Relaxed structures: Sr3P2

In Sr3P2, a fraction x of the P atoms was replaced by As. Every composition used one cell of 10 atoms with 4 of these sites, and the atoms and the lattice relaxed.

Sr6AsP3 (Cm), relaxed in r2SCAN (VASP) (doubtful: it relaxed to a cell whose proportions differ from the given one's by over 8%):
{"group": "Cm", "cell": {"a": 17.032, "b": 5.027, "c": 8.732, "beta": 120.76}, "sites": [["As", "2a", 0.3917, 0.5, 0.5551], ["P", "2a", 0.1126, 0.5, 0.9501], ["P", "2a", 0.1172, 0, 0.4479], ["P", "2a", 0.3837, 0, 0.053], ["Sr", "2a", 0.0022, 0, 0.0117], ["Sr", "2a", 0.1596, 0, 0.8268], ["Sr", "2a", 0.1708, 0.5, 0.3371], ["Sr", "2a", 0.3271, 0.5, 0.1556], ["Sr", "2a", 0.3357, 0, 0.674], ["Sr", "2a", 0.4993, 0, 0.4886]]}

Sr6AsP3 (Cm), relaxed in HSE06 (our DFT code) (doubtful: it relaxed to a cell whose proportions differ from the given one's by over 8%):
{"group": "Cm", "cell": {"a": 17.184, "b": 4.997, "c": 8.674, "beta": 120.26}, "sites": [["As", "2a", 0.3904, 0.5, 0.5546], ["P", "2a", 0.1143, 0.5, 0.9508], ["P", "2a", 0.117, 0, 0.4484], ["P", "2a", 0.3839, 0, 0.0526], ["Sr", "2a", 0.002, 0, 0.0097], ["Sr", "2a", 0.1623, 0, 0.8296], ["Sr", "2a", 0.1708, 0.5, 0.3369], ["Sr", "2a", 0.3271, 0.5, 0.1554], ["Sr", "2a", 0.3328, 0, 0.6713], ["Sr", "2a", 0.4995, 0, 0.4907]]}

Sr3AsP (P3m1), relaxed in r2SCAN (VASP) (doubtful: it relaxed to a cell whose proportions differ from the given one's by over 8%):
{"group": "P3m1", "cell": {"a": 5.058, "c": 7.37}, "sites": [["As", "1b", "1/3", "2/3", 0.7778], ["P", "1c", "2/3", "1/3", 0.2316], ["Sr", "1a", 0, 0, 0.0033], ["Sr", "1b", "1/3", "2/3", 0.3281], ["Sr", "1c", "2/3", "1/3", 0.6592]]}

Sr3AsP (started in P3m1), relaxed in HSE06 (our DFT code) (doubtful: it relaxed to a cell whose proportions differ from the given one's by over 8%):
{"group": "Cm", "cell": {"a": 8.715, "b": 5.029, "c": 7.469, "beta": 90.01}, "sites": [["As", "2a", 0.3334, 0, 0.7771], ["P", "2a", 0.1666, 0.5, 0.2332], ["Sr", "2a", 0, 0, 0.0032], ["Sr", "2a", 0.1666, 0.5, 0.6563], ["Sr", "2a", 0.3333, 0, 0.3302]]}

Sr3AsP (started in P3m1), relaxed in optB88-vdW (CP2K) (doubtful: it relaxed to a cell whose proportions differ from the given one's by over 8%):
{"group": "Cm", "cell": {"a": 8.752, "b": 5.054, "c": 7.425, "beta": 90.0}, "sites": [["As", "2a", 0.1667, 0.5, 0.7788], ["P", "2a", 0.3333, 0, 0.2316], ["Sr", "2a", 0, 0, 0.0034], ["Sr", "2a", 0.1667, 0.5, 0.3293], ["Sr", "2a", 0.3333, 0, 0.657]]}

Sr6As3P (Cm), relaxed in r2SCAN (VASP) (doubtful: it relaxed to a cell whose proportions differ from the given one's by over 8%):
{"group": "Cm", "cell": {"a": 17.074, "b": 5.104, "c": 8.865, "beta": 121.2}, "sites": [["As", "2a", 0.109, 0.5, 0.9462], ["As", "2a", 0.3853, 0, 0.0547], ["As", "2a", 0.3915, 0.5, 0.5538], ["P", "2a", 0.1184, 0, 0.4486], ["Sr", "2a", 0.0026, 0, 0.0139], ["Sr", "2a", 0.1586, 0, 0.8204], ["Sr", "2a", 0.1697, 0.5, 0.3412], ["Sr", "2a", 0.327, 0.5, 0.1603], ["Sr", "2a", 0.3387, 0, 0.6718], ["Sr", "2a", 0.4993, 0, 0.489]]}

Sr6As3P (Cm), relaxed in HSE06 (our DFT code) (doubtful: it relaxed to a cell whose proportions differ from the given one's by over 8%):
{"group": "Cm", "cell": {"a": 17.27, "b": 5.069, "c": 8.803, "beta": 120.56}, "sites": [["As", "2a", 0.1101, 0, 0.4471], ["As", "2a", 0.1144, 0.5, 0.9456], ["As", "2a", 0.3893, 0, 0.0526], ["P", "2a", 0.3817, 0.5, 0.5508], ["Sr", "2a", 0.0006, 0.5, 0.509], ["Sr", "2a", 0.1647, 0.5, 0.3318], ["Sr", "2a", 0.1733, 0, 0.8398], ["Sr", "2a", 0.3302, 0, 0.6585], ["Sr", "2a", 0.338, 0.5, 0.1764], ["Sr", "2a", 0.4976, 0.5, 0.9883]]}

Sr3As2 (P-3m1), relaxed in optB88-vdW (CP2K) (doubtful: it relaxed to a cell whose proportions differ from the given one's by over 8%):
{"group": "P-3m1", "cell": {"a": 5.162, "c": 7.31}, "sites": [["As", "2d", "1/3", "2/3", 0.7773], ["Sr", "1a", 0, 0, 0], ["Sr", "2d", "1/3", "2/3", 0.3312]]}
